La9Ir2Sn3 (P-3m1)

La9Ir2Sn3 was built from La9Co2Sn3 (P-3m1) by replacing Co by Fe, then replacing Fe by Ir.

Method
The geometry is from r2SCAN (VASP, 450 eV cutoff) under symmetry constraints. Values from PBEsol (Quantum ESPRESSO) and the machine-learned potential PET-OMat-S follow a separate relaxation.

Computing times, on virtual CPUs of a shared Intel Xeon server
Method | k-points | One run
r2SCAN (VASP) | 5×5×4 | not given
PBEsol (Quantum ESPRESSO) | 5×5×4 | 7.2 min on 16 CPUs
mBEEF (VASP) | 5×5×4 | not given
PET-OMat-S | n/a | under 1 s on 1 CPU
One run is the wall time to compute the 14-atom cell from scratch, at fixed geometry with those k-points, plus any analysis of its bands, orbitals and charges, which differs between methods.

A machine-learned potential finds that this structure, once disturbed, distorts and gains at least 56 meV per atom. The density of states is a broadened average over interpolated bands, and can be 20% or more from the value at the Fermi level itself.

Structure
Trigonal, P-3m1 (No. 164), with a = 7.597 Å, c = 9.302 Å
Ir 2d (1/3, 2/3, 0.189)
Sn 1a (0, 0, 0), 2d (2/3, 1/3, 0.335)
La 3e (0, 1/2, 0), 6i (0.1600, 0.3200, 0.343)

Properties
Formation energy (eV/atom): r2SCAN gives −0.653, PBEsol gives −0.501, PET-OMat-S gives −0.539
Volume per atom (Å³): r2SCAN gives 33.21, PBEsol gives 31.46, PET-OMat-S gives 33.81
Density of states within 0.4 eV of E_F (states/eV per atom): r2SCAN gives 0.94, PBEsol gives 0.93

It has no band gap in r2SCAN.

Stability
At 0 K, PET-OMat-S finds a vibration that is very soft or unstable.